Relaxed structures: HfTaV2Si4

In HfTaV2Si4, every V atom was replaced by Zr, Nb or Mo. Each began in the structure of HfTaV2Si4, and the atoms and the lattice relaxed within its symmetry.

HfTaZr2Si4 (Pmmm), held on the lattice of HfTaV2Si4, relaxed in PBE (VASP):
{"group": "Pmmm", "cell": {"a": 3.517, "b": 4.484, "c": 7.58}, "sites": [["Hf", "1g", 0, 0.5, 0.5], ["Si", "2q", 0, 0, 0.2483], ["Si", "2t", 0.5, 0.5, 0.2455], ["Ta", "1e", 0, 0.5, 0], ["Zr", "1b", 0.5, 0, 0], ["Zr", "1d", 0.5, 0, 0.5]]}
